Tetragonal RbAgSe from first principles

RbAgSe was modelled from CsAgO (I4/mmm) by replacing Cs by Rb, then replacing O by Se.

How was it computed?
VASP relaxed the cell in PBE, with PBE PAW potentials (Se, Rb_sv, Ag), a 520 eV cutoff, Gaussian smearing of 0.02 eV. That geometry also served for the hybrid HSE06 (VASP). A copy was also relaxed with the machine-learned potential SevenNet-0+D3(BJ).

Computing times, on virtual CPUs of a shared server
Method | k-points | One run
PBE (VASP) | 5×5×5 | 3.3 min on 6 CPUs
HSE06 (VASP) | 3×3×3 | 13 min on 16 CPUs
SevenNet-0+D3(BJ) | n/a | under 1 s on 1 CPU
One run is the wall time to compute the 12-atom cell from scratch, at fixed geometry with those k-points, plus any analysis of its bands, orbitals and charges, which differs between methods.

Where are the atoms?
The crystal is tetragonal (I4/mmm). Its primitive cell in POSCAR format:
RbAgSe
1.0
-6.0699 6.0699 3.4562
6.0699 -6.0699 3.4562
6.0699 6.0699 -3.4562
Se Ag Rb
4 4 4
Direct
0 0.2885 0.2885
0.2885 0 0.2885
0.7115 0 0.7115
0 0.7115 0.7115
0.1376 0.8624 0
0.8624 0.1376 0
0.1376 0.1376 0.2752
0.8624 0.8624 0.7248
0.5 0.1929 0.6929
0.1929 0.5 0.6929
0.5 0.8071 0.3071
0.8071 0.5 0.3071

Rb has 4 Se at 3.46 to 3.48 Å.

What does the calculation predict?
Property | Method and value
Band gap (eV) | PBE gives 1.48, HSE06 gives 2.35
Formation energy (eV/atom) | PBE gives −0.686, SevenNet-0+D3(BJ) gives −0.633
Volume per atom (Å³) | PBE gives 42.45, SevenNet-0+D3(BJ) gives 38.82
Harmonic-mean electron mass (m_e) | PBE gives 0.419
Harmonic-mean hole mass (m_e) | PBE gives 1.10

In PBE the gap is indirect; the valence edge is mainly Se p and Ag d; the conduction edge is mainly Ag d and Se s.

What is known of its stability?
At 0 K, SevenNet-0+D3(BJ) finds a vibration that is very soft or unstable.